Relaxed structures: FeB

Films of FeB with (001) faces were cut to different thicknesses. Each has the bulk's composition, and bare surfaces. The in-plane lattice was held at the bulk's, and all atoms relaxed.

The (001) surface of FeB (Cmcm), 5.9 Å film, spin-polarized, relaxed in PBE (VASP):
8
Lattice="2.8921 0 0 -1.4461 3.763 0 0 0 17.42" pbc="T T F"
B 0 3.211 6.539
Fe 0 1.072 6.591
B 1.446 0.533 7.942
Fe 1.446 2.68 7.977
Fe 0 1.083 9.443
B 0 3.23 9.478
Fe 1.446 2.691 10.829
B 1.446 0.552 10.881

The (001) surface of FeB (Cmcm), 7.4 Å film, spin-polarized, relaxed in PBE (VASP):
10
Lattice="2.8921 0 0 -1.4461 3.763 0 0 0 18.8933" pbc="T T F"
B 0 3.224 6.543
Fe 0 1.083 6.6
B 1.446 0.544 7.952
Fe 1.446 2.683 7.98
Fe 0 1.057 9.447
B 0 3.246 9.447
B 1.446 0.544 10.941
Fe 1.446 2.683 10.914
Fe 0 1.083 12.293
B 0 3.224 12.351

The (001) surface of FeB (Cmcm), 8.8 Å film, spin-polarized, relaxed in PBE (VASP):
12
Lattice="2.8921 0 0 -1.4461 3.763 0 0 0 20.3666" pbc="T T F"
B 0 3.223 6.537
Fe 0 1.078 6.595
B 1.446 0.539 7.951
Fe 1.446 2.684 7.969
Fe 0 1.066 9.443
B 0 3.239 9.45
B 1.446 0.524 10.917
Fe 1.446 2.697 10.923
Fe 0 1.079 12.397
B 0 3.224 12.416
B 1.446 0.54 13.829
Fe 1.446 2.685 13.772

The (001) surface of FeB (Cmcm), 10.3 Å film, spin-polarized, relaxed in PBE (VASP):
14
Lattice="2.8921 0 0 -1.4461 3.763 0 0 0 21.8399" pbc="T T F"
B 0 3.223 6.535
Fe 0 1.078 6.596
B 1.446 0.54 7.948
Fe 1.446 2.685 7.973
Fe 0 1.065 9.433
B 0 3.244 9.45
B 1.446 0.532 10.92
Fe 1.446 2.692 10.92
Fe 0 1.065 12.407
B 0 3.244 12.39
B 1.446 0.54 13.892
Fe 1.446 2.685 13.867
Fe 0 1.078 15.244
B 0 3.223 15.305
